Relaxed structures: Ca3Ag7Zn2

One point defect at a time was put into Ca3Ag7Zn2: Ag-on-Ca antisite (20-fold site); Zn vacancy. The perfect cell has 36 atoms. Its lattice was held, and the atoms relaxed.

Ca3Ag7Zn2 (C2/m), relaxed in r2SCAN:
{"group": "C2/m", "cell": {"a": 9.786, "b": 5.65, "c": 9.528, "beta": 110.02}, "sites": [["Ag", "2d", 0, 0.5, 0.5], ["Ag", "4i", 0.0803, 0.5, 0.2391], ["Ag", "8j", 0.1706, 0.2489, 0.76], ["Ca", "2a", 0, 0, 0], ["Ca", "4i", 0.1412, 0, 0.4238], ["Zn", "4i", 0.1681, 0.5, 0.0016]]}

Ca3Ag7Zn2 (C2/m), relaxed in PBEsol:
{"group": "C2/m", "cell": {"a": 9.672, "b": 5.584, "c": 9.456, "beta": 109.93}, "sites": [["Ag", "2d", 0, 0.5, 0.5], ["Ag", "4i", 0.0804, 0.5, 0.2395], ["Ag", "8j", 0.1704, 0.249, 0.7597], ["Ca", "2a", 0, 0, 0], ["Ca", "4i", 0.1412, 0, 0.4235], ["Zn", "4i", 0.1681, 0.5, 0.0016]]}

A neutral Ag-on-Ca antisite (20-fold site) in Ca3Ag7Zn2 (C2/m), 36-atom cell, relaxed in r2SCAN:
{"group": "C2/m", "cell": {"a": 9.786, "b": 16.95, "c": 9.528, "beta": 110.02}, "sites": [["Ag", "2a", 0, 0, 0], ["Ag", "2d", 0, 0.5, 0.5], ["Ag", "4h", 0, 0.1686, 0.5], ["Ag", "4i", 0.0675, 0.5, 0.2087], ["Ag", "8j", 0.0851, 0.1717, 0.2484], ["Ag", "8j", 0.1643, 0.4141, 0.7513], ["Ag", "8j", 0.175, 0.084, 0.7518], ["Ag", "8j", 0.1767, 0.2498, 0.7837], ["Ca", "4g", 0, 0.3319, 0], ["Ca", "4i", 0.1279, 0, 0.3966], ["Ca", "8j", 0.1423, 0.3354, 0.4224], ["Zn", "4i", 0.2106, 0.5, 0.0008], ["Zn", "8j", 0.1455, 0.1461, 0.0005]]}

A neutral Ag-on-Ca antisite (20-fold site) in Ca3Ag7Zn2 (C2/m), 36-atom cell, relaxed in PBEsol:
{"group": "C2/m", "cell": {"a": 9.672, "b": 16.752, "c": 9.456, "beta": 109.93}, "sites": [["Ag", "2a", 0, 0, 0], ["Ag", "2d", 0, 0.5, 0.5], ["Ag", "4h", 0, 0.1696, 0.5], ["Ag", "4i", 0.0694, 0.5, 0.213], ["Ag", "8j", 0.0847, 0.1705, 0.2482], ["Ag", "8j", 0.1651, 0.4146, 0.7519], ["Ag", "8j", 0.1729, 0.0839, 0.7514], ["Ag", "8j", 0.1763, 0.2498, 0.782], ["Ca", "4g", 0, 0.3324, 0], ["Ca", "4i", 0.1299, 0, 0.3995], ["Ca", "8j", 0.1418, 0.335, 0.4215], ["Zn", "4i", 0.2081, 0.5, 0.0014], ["Zn", "8j", 0.1469, 0.1472, 0.0006]]}

A neutral Zn vacancy in Ca3Ag7Zn2 (C2/m), 36-atom cell, relaxed in r2SCAN:
35
Lattice="0 3.2621 -8.9525 0 -9.7862 0 -8.4751 4.8931 0" pbc="T T T"
Zn -0.088 -0.058 -8.935
Zn -5.65 0.14 -8.944
Ca -5.65 3.429 -8.937
Zn -2.737 4.835 -8.935
Ag -5.65 -1.644 -6.883
Ag -4.241 -4.081 -6.845
Ag -1.42 -4.075 -6.813
Ag -7.054 0.803 -6.786
Ag -4.246 0.803 -6.786
Ag -1.405 0.818 -6.813
Ag -8.463 3.269 -6.794
Ag -2.837 3.269 -6.794
Ag -7.059 5.705 -6.845
Ca -0.011 -6.518 -5.169
Ca -2.814 -1.625 -5.169
Ca -5.65 3.246 -5.134
Ag -5.65 -3.256 -4.519
Ag -0.002 -3.262 -4.468
Ag -2.823 1.631 -4.468
Ca -2.821 -4.888 -3.786
Ca -5.65 -0.009 -3.777
Ca -0.004 0.005 -3.786
Ag -7.074 -2.456 -2.181
Ag -4.226 -2.456 -2.181
Ag -1.413 -7.325 -2.145
Ag -5.65 -4.912 -2.103
Ag -1.412 -2.432 -2.145
Ag -8.464 -0.008 -2.148
Ag -2.836 -0.008 -2.148
Ag -7.038 2.462 -2.086
Ag -4.262 2.462 -2.086
Ca -2.955 -4.971 -0.008
Zn -8.447 -1.641 -0.017
Zn -2.853 -1.641 -0.017
Ca -8.345 4.815 -0.008

A neutral Zn vacancy in Ca3Ag7Zn2 (C2/m), 36-atom cell, relaxed in PBEsol:
35
Lattice="0 3.2239 -8.8898 0 -9.6717 0 -8.3759 4.8358 0" pbc="T T T"
Zn -0.102 -0.065 -8.872
Zn -5.584 0.151 -8.883
Ca -5.584 3.398 -8.878
Zn -2.69 4.77 -8.872
Ag -4.192 -4.031 -6.804
Ag -1.402 -4.027 -6.755
Ag -5.584 -1.623 -6.835
Ag -1.39 0.809 -6.755
Ag -6.976 5.64 -6.804
Ag -6.973 0.795 -6.735
Ag -4.195 0.795 -6.735
Ag -8.365 3.229 -6.741
Ag -2.803 3.229 -6.741
Ca -0.006 -6.445 -5.136
Ca -2.786 -1.609 -5.136
Ca -5.584 3.214 -5.102
Ag -5.584 -3.223 -4.49
Ag -8.373 1.615 -4.433
Ag -2.795 1.615 -4.433
Ca -2.786 -4.834 -3.757
Ca -0.006 0.002 -3.757
Ca -5.584 -0.003 -3.749
Ag -6.989 -2.426 -2.171
Ag -4.179 -2.426 -2.171
Ag -1.395 -7.242 -2.134
Ag -5.584 -4.853 -2.089
Ag -1.397 -2.406 -2.134
Ag -8.366 -0.008 -2.137
Ag -2.802 -0.008 -2.137
Ag -6.958 2.433 -2.067
Ag -4.21 2.433 -2.067
Ca -2.93 -4.918 -0.009
Zn -8.351 -1.621 -0.016
Zn -2.817 -1.621 -0.016
Ca -8.237 4.753 -0.009
